Relaxed structures: GaGeP

Shear strain was applied to GaGeP between [0001] and [11-20]. The strain is the decrease of the right angle between them, in hundredths of a radian. Indices refer to the conventional cell of the ordered crystal (P3m1). Only the atoms relaxed in the strained cells.

GaGeP (P3m1), relaxed in HSE06 (our DFT code):
{"group": "P3m1", "cell": {"a": 3.918, "c": 9.607}, "sites": [["Ga", "1a", 0, 0, 0.9979], ["Ga", "1b", "1/3", "2/3", 0.3255], ["Ge", "1a", 0, 0, 0.7405], ["Ge", "1c", "2/3", "1/3", 0.6514], ["P", "1b", "1/3", "2/3", 0.0805], ["P", "1c", "2/3", "1/3", 0.4067]]}

GaGeP (P3m1), relaxed in BLYP (VASP):
{"group": "P3m1", "cell": {"a": 4.037, "c": 9.887}, "sites": [["Ga", "1a", 0, 0, 0.9985], ["Ga", "1b", "1/3", "2/3", 0.3249], ["Ge", "1a", 0, 0, 0.7411], ["Ge", "1c", "2/3", "1/3", 0.6516], ["P", "1b", "1/3", "2/3", 0.0807], ["P", "1c", "2/3", "1/3", 0.4059]]}

GaGeP (P3m1), relaxed in r2SCAN+D3(BJ) (our DFT code):
{"group": "P3m1", "cell": {"a": 3.891, "c": 9.542}, "sites": [["Ga", "1a", 0, 0, 0.9977], ["Ga", "1b", "1/3", "2/3", 0.3253], ["Ge", "1a", 0, 0, 0.7411], ["Ge", "1c", "2/3", "1/3", 0.6519], ["P", "1b", "1/3", "2/3", 0.0802], ["P", "1c", "2/3", "1/3", 0.4064]]}

GaGeP (P3m1), relaxed in MS-PBEl (VASP):
{"group": "P3m1", "cell": {"a": 3.929, "c": 9.641}, "sites": [["Ga", "1a", 0, 0, 0.9972], ["Ga", "1b", "1/3", "2/3", 0.3276], ["Ge", "1a", 0, 0, 0.7396], ["Ge", "1c", "2/3", "1/3", 0.6502], ["P", "1b", "1/3", "2/3", 0.0813], ["P", "1c", "2/3", "1/3", 0.4067]]}

GaGeP (P3m1), relaxed in LDA (CP2K):
{"group": "P3m1", "cell": {"a": 3.865, "c": 9.479}, "sites": [["Ga", "1a", 0, 0, 0.997], ["Ga", "1b", "1/3", "2/3", 0.3255], ["Ge", "1a", 0, 0, 0.7407], ["Ge", "1c", "2/3", "1/3", 0.6526], ["P", "1b", "1/3", "2/3", 0.0798], ["P", "1c", "2/3", "1/3", 0.407]]}

GaGeP (P3m1), +1.5% shear strain between [0001] and [11-20], relaxed in HSE06 (our DFT code):
6
Lattice="0.0147 1.959 -3.3931 0.0147 1.959 3.3931 9.6071 0.0721 0" pbc="T T T"
P 3.922 1.988 -1.131
Ge 6.273 2.007 -1.131
Ga 9.587 0.075 0
Ge 7.144 3.965 0
P 0.788 1.962 1.131
Ga 3.142 1.987 1.131

GaGeP (P3m1), +1.5% shear strain between [0001] and [11-20], relaxed in PBEsol (our DFT code):
6
Lattice="0.0146 1.951 -3.3792 0.0146 1.951 3.3792 9.5681 0.0718 0" pbc="T T T"
P 3.899 1.979 -1.126
Ge 6.25 1.999 -1.126
Ga 9.55 0.076 0
Ge 7.123 3.948 0
P 0.782 1.955 1.126
Ga 3.127 1.979 1.126

GaGeP (P3m1), +1.5% shear strain between [0001] and [11-20], relaxed in r2SCAN (our DFT code):
6
Lattice="0.0147 1.9543 -3.3849 0.0147 1.9543 3.3849 9.5843 0.0719 0" pbc="T T T"
P 3.91 1.983 -1.128
Ge 6.263 2.002 -1.128
Ga 9.562 0.075 0
Ge 7.131 3.956 0
P 0.784 1.958 1.128
Ga 3.132 1.982 1.128

GaGeP (P3m1), +1.5% shear strain between [0001] and [11-20], relaxed in BLYP (VASP):
6
Lattice="0.0151 2.0184 -3.4959 0.0151 2.0184 3.4959 9.8867 0.0743 0" pbc="T T T"
P 4.028 2.048 -1.165
Ge 6.457 2.067 -1.166
Ga 9.872 0.078 0
Ge 7.357 4.086 0
P 0.813 2.024 1.165
Ga 3.227 2.046 1.165

GaGeP (P3m1), +1.5% shear strain between [0001] and [11-20], relaxed in r2SCAN+D3(BJ) (our DFT code):
6
Lattice="0.0146 1.9455 -3.3696 0.0146 1.9455 3.3696 9.5424 0.0716 0" pbc="T T T"
P 3.893 1.974 -1.123
Ge 6.235 1.994 -1.123
Ga 9.52 0.075 0
Ge 7.101 3.938 0
P 0.78 1.949 1.123
Ga 3.119 1.973 1.123

GaGeP (P3m1), +3% shear strain between [0001] and [11-20], relaxed in HSE06 (our DFT code):
6
Lattice="0.0294 1.959 -3.3931 0.0294 1.959 3.3931 9.6071 0.1442 0" pbc="T T T"
P 3.937 2.016 -1.131
Ge 6.288 2.055 -1.131
Ga 9.587 0.151 0
Ge 7.173 4.012 0
P 0.803 1.966 1.131
Ga 3.156 2.015 1.131

GaGeP (P3m1), +3% shear strain between [0001] and [11-20], relaxed in PBEsol (our DFT code):
6
Lattice="0.0293 1.951 -3.3792 0.0293 1.951 3.3792 9.5681 0.1436 0" pbc="T T T"
P 3.914 2.007 -1.126
Ge 6.264 2.046 -1.127
Ga 9.55 0.152 0
Ge 7.152 3.995 0
P 0.796 1.959 1.126
Ga 3.142 2.006 1.126

GaGeP (P3m1), +3% shear strain between [0001] and [11-20], relaxed in r2SCAN (our DFT code):
6
Lattice="0.0293 1.9543 -3.3849 0.0293 1.9543 3.3849 9.5843 0.1438 0" pbc="T T T"
P 3.925 2.011 -1.128
Ge 6.277 2.051 -1.128
Ga 9.562 0.151 0
Ge 7.16 4.003 0
P 0.799 1.961 1.128
Ga 3.147 2.01 1.128

GaGeP (P3m1), +3% shear strain between [0001] and [11-20], relaxed in BLYP (VASP):
6
Lattice="0.0302 2.0184 -3.4959 0.0302 2.0184 3.4959 9.8867 0.1485 0" pbc="T T T"
P 4.043 2.078 -1.165
Ge 6.472 2.116 -1.166
Ga 9.872 0.156 0
Ge 7.388 4.135 0
P 0.828 2.028 1.166
Ga 3.242 2.073 1.165

GaGeP (P3m1), +3% shear strain between [0001] and [11-20], relaxed in r2SCAN+D3(BJ) (our DFT code):
6
Lattice="0.0292 1.9455 -3.3696 0.0292 1.9455 3.3696 9.5424 0.1432 0" pbc="T T T"
P 3.907 2.002 -1.123
Ge 6.25 2.042 -1.123
Ga 9.52 0.15 0
Ge 7.13 3.985 0
P 0.795 1.952 1.123
Ga 3.133 2.001 1.123

GaGeP (P3m1), +3% shear strain between [0001] and [11-20], relaxed in MS-PBEl (VASP):
6
Lattice="0.0295 1.9642 -3.402 0.0295 1.9642 3.402 9.6422 0.1445 0" pbc="T T T"
Ge 7.167 2.079 -3.386
P 3.955 1.978 -1.138
Ge 6.31 2.08 -1.116
Ga 9.619 0.184 -0.012
P 0.81 1.997 1.125
Ga 3.168 1.967 1.126

GaGeP (P3m1), +4.5% shear strain between [0001] and [11-20], relaxed in HSE06 (our DFT code):
6
Lattice="0.0441 1.959 -3.3931 0.0441 1.959 3.3931 9.6071 0.2163 0" pbc="T T T"
P 3.951 2.045 -1.131
Ge 6.302 2.103 -1.131
Ga 9.587 0.227 0
Ge 7.203 4.059 0
P 0.818 1.969 1.131
Ga 3.171 2.043 1.131

GaGeP (P3m1), +4.5% shear strain between [0001] and [11-20], relaxed in PBEsol (our DFT code):
6
Lattice="0.0439 1.951 -3.3792 0.0439 1.951 3.3792 9.5681 0.2154 0" pbc="T T T"
P 3.928 2.035 -1.126
Ge 6.279 2.094 -1.127
Ga 9.55 0.229 0
Ge 7.182 4.041 0
P 0.811 1.962 1.127
Ga 3.156 2.034 1.126

GaGeP (P3m1), +4.5% shear strain between [0001] and [11-20], relaxed in r2SCAN (our DFT code):
6
Lattice="0.044 1.9543 -3.3849 0.044 1.9543 3.3849 9.5843 0.2157 0" pbc="T T T"
P 3.94 2.039 -1.128
Ge 6.292 2.099 -1.128
Ga 9.562 0.226 0
Ge 7.19 4.05 0
P 0.814 1.965 1.128
Ga 3.162 2.037 1.128

GaGeP (P3m1), +4.5% shear strain between [0001] and [11-20], relaxed in BLYP (VASP):
6
Lattice="0.0453 2.0184 -3.4959 0.0453 2.0184 3.4959 9.8867 0.2228 0" pbc="T T T"
P 4.058 2.107 -1.165
Ge 6.486 2.166 -1.166
Ga 9.872 0.233 0
Ge 7.418 4.185 0
P 0.844 2.033 1.166
Ga 3.257 2.1 1.165

GaGeP (P3m1), +4.5% shear strain between [0001] and [11-20], relaxed in r2SCAN+D3(BJ) (our DFT code):
6
Lattice="0.0438 1.9455 -3.3696 0.0438 1.9455 3.3696 9.5424 0.2148 0" pbc="T T T"
P 3.922 2.03 -1.123
Ge 6.264 2.09 -1.123
Ga 9.52 0.226 0
Ge 7.16 4.031 0
P 0.809 1.955 1.123
Ga 3.148 2.029 1.123

GaGeP (P3m1), +4.5% shear strain between [0001] and [11-20], relaxed in LDA (CP2K):
6
Lattice="0.0435 1.9324 -3.347 0.0435 1.9324 3.347 9.4789 0.2133 0" pbc="T T T"
P 3.901 2.018 -1.116
Ge 6.229 2.073 -1.116
Ga 9.45 0.225 0
Ge 7.109 4.003 0
P 0.8 1.942 1.116
Ga 3.128 2.017 1.115
